Orthorhombic Cs4Si3Se3 from first principles

This crystal was built from Cs4Si3Te3 (Fmm2; itself made from Cs2As3 by substitution) by replacing Te by Se.

r2SCAN: meta-GGA DFT (VASP), gave the structure
PBEsol: plane-wave DFT (GPAW), relaxed for itself
PET-OMAD-S: machine-learned potential, relaxed for itself

Computing times, on virtual CPUs of a shared Intel Xeon server
Method | k-points | One run
r2SCAN (VASP) | 5×5×5 | not given
r2SCAN (GPAW) | 5×5×5 | 13 min on 8 CPUs
PBEsol (GPAW) | 5×5×5 | 4 min on 2 CPUs
LAK (VASP) | 5×5×5 | not given
PET-OMAD-S | n/a | under 1 s on 1 CPU
One run is the wall time to compute the 10-atom cell from scratch, at fixed geometry with those k-points, plus any analysis of its bands, orbitals and charges, which differs between methods.

A machine-learned potential finds that this structure, once disturbed, distorts and gains at least 64 meV per atom. The density of states is a broadened average over interpolated bands, and can be 20% or more from the value at the Fermi level itself.

The crystal is orthorhombic (Fmm2). Its primitive cell in POSCAR format:
Cs4Si3Se3
1.0
0 5.3976 8.0507
4.4061 0 8.0507
4.4061 5.3976 0
Si Se Cs
3 3 4
Direct
0.8737 0.3214 0.1263
0.3214 0.8737 0.6786
0.1744 0.1744 0.8256
0.7195 0.1951 0.2805
0.1951 0.7195 0.8049
0.6546 0.6546 0.3454
0.7764 0.7764 0.7236
0.2764 0.2764 0.2236
0.7435 0.265 0.735
0.265 0.7435 0.2565

At 0 K, PET-OMAD-S finds it unstable, with imaginary vibration at the zone centre (down to 34i cm⁻¹).

Property | Method and value
Formation energy (eV/atom) | r2SCAN gives −0.602, PBEsol gives −0.502, PET-OMAD-S gives −0.497
Volume per atom (Å³) | r2SCAN gives 38.29, PBEsol gives 36.53, PET-OMAD-S gives 36.03
Density of states at E_F (states/eV per atom) | r2SCAN gives 0.26, PBEsol gives 0.27

It has no band gap in r2SCAN, and the states at the Fermi level are mainly Si p and Se p.